Relaxed structures: Pd5InSb

In Pd5InSb, every In atom was replaced by Zn, Cd, Tl or Pb. Each began in the structure of Pd5InSb, and the atoms and the lattice relaxed within its symmetry.

Pd5InSb (P4/mmm), relaxed in PBEsol (VASP):
{"group": "P4/mmm", "cell": {"a": 4.037, "c": 7.265}, "sites": [["In", "1c", 0.5, 0.5, 0], ["Pd", "1a", 0, 0, 0], ["Pd", "4i", 0, 0.5, 0.2688], ["Sb", "1b", 0, 0, 0.5]]}

Pd5InSb (P4/mmm), relaxed in BEEF-vdW (VASP):
{"group": "P4/mmm", "cell": {"a": 4.146, "c": 7.407}, "sites": [["In", "1c", 0.5, 0.5, 0], ["Pd", "1a", 0, 0, 0], ["Pd", "4i", 0, 0.5, 0.2708], ["Sb", "1b", 0, 0, 0.5]]}

Pd5ZnSb (P4/mmm), relaxed in PBEsol (VASP):
{"group": "P4/mmm", "cell": {"a": 3.952, "c": 7.225}, "sites": [["Pd", "1a", 0, 0, 0], ["Pd", "4i", 0, 0.5, 0.2591], ["Sb", "1b", 0, 0, 0.5], ["Zn", "1c", 0.5, 0.5, 0]]}

Pd5ZnSb (P4/mmm), relaxed in BEEF-vdW (VASP):
{"group": "P4/mmm", "cell": {"a": 4.075, "c": 7.315}, "sites": [["Pd", "1a", 0, 0, 0], ["Pd", "4i", 0, 0.5, 0.2618], ["Sb", "1b", 0, 0, 0.5], ["Zn", "1c", 0.5, 0.5, 0]]}

Pd5CdSb (P4/mmm), relaxed in PBEsol (VASP):
{"group": "P4/mmm", "cell": {"a": 4.025, "c": 7.286}, "sites": [["Cd", "1c", 0.5, 0.5, 0], ["Pd", "1a", 0, 0, 0], ["Pd", "4i", 0, 0.5, 0.2705], ["Sb", "1b", 0, 0, 0.5]]}

Pd5CdSb (P4/mmm), relaxed in BEEF-vdW (VASP):
{"group": "P4/mmm", "cell": {"a": 4.139, "c": 7.435}, "sites": [["Cd", "1c", 0.5, 0.5, 0], ["Pd", "1a", 0, 0, 0], ["Pd", "4i", 0, 0.5, 0.2734], ["Sb", "1b", 0, 0, 0.5]]}

Pd5TlSb (P4/mmm), relaxed in PBEsol (VASP):
{"group": "P4/mmm", "cell": {"a": 4.064, "c": 7.293}, "sites": [["Pd", "1a", 0, 0, 0], ["Pd", "4i", 0, 0.5, 0.2734], ["Sb", "1b", 0, 0, 0.5], ["Tl", "1c", 0.5, 0.5, 0]]}

Pd5TlSb (P4/mmm), relaxed in BEEF-vdW (VASP):
{"group": "P4/mmm", "cell": {"a": 4.18, "c": 7.453}, "sites": [["Pd", "1a", 0, 0, 0], ["Pd", "4i", 0, 0.5, 0.2766], ["Sb", "1b", 0, 0, 0.5], ["Tl", "1c", 0.5, 0.5, 0]]}

Pd5PbSb (P4/mmm), relaxed in BEEF-vdW (VASP):
{"group": "P4/mmm", "cell": {"a": 4.152, "c": 7.643}, "sites": [["Pb", "1c", 0.5, 0.5, 0], ["Pd", "1a", 0, 0, 0], ["Pd", "4i", 0, 0.5, 0.2772], ["Sb", "1b", 0, 0, 0.5]]}

Pd5CdSb (P4/mmm), held on the lattice of Pd5InSb, relaxed in r2SCAN (VASP):
{"group": "P4/mmm", "cell": {"a": 4.077, "c": 7.301}, "sites": [["Cd", "1c", 0.5, 0.5, 0], ["Pd", "1a", 0, 0, 0], ["Pd", "4i", 0, 0.5, 0.2718], ["Sb", "1b", 0, 0, 0.5]]}

Pd5CdSb (P4/mmm), held on the lattice of Pd5InSb, relaxed in PBEsol (VASP):
{"group": "P4/mmm", "cell": {"a": 4.037, "c": 7.265}, "sites": [["Cd", "1c", 0.5, 0.5, 0], ["Pd", "1a", 0, 0, 0], ["Pd", "4i", 0, 0.5, 0.2705], ["Sb", "1b", 0, 0, 0.5]]}

Pd5CdSb (P4/mmm), held on the lattice of Pd5InSb, relaxed in BEEF-vdW (VASP):
{"group": "P4/mmm", "cell": {"a": 4.146, "c": 7.407}, "sites": [["Cd", "1c", 0.5, 0.5, 0], ["Pd", "1a", 0, 0, 0], ["Pd", "4i", 0, 0.5, 0.2734], ["Sb", "1b", 0, 0, 0.5]]}
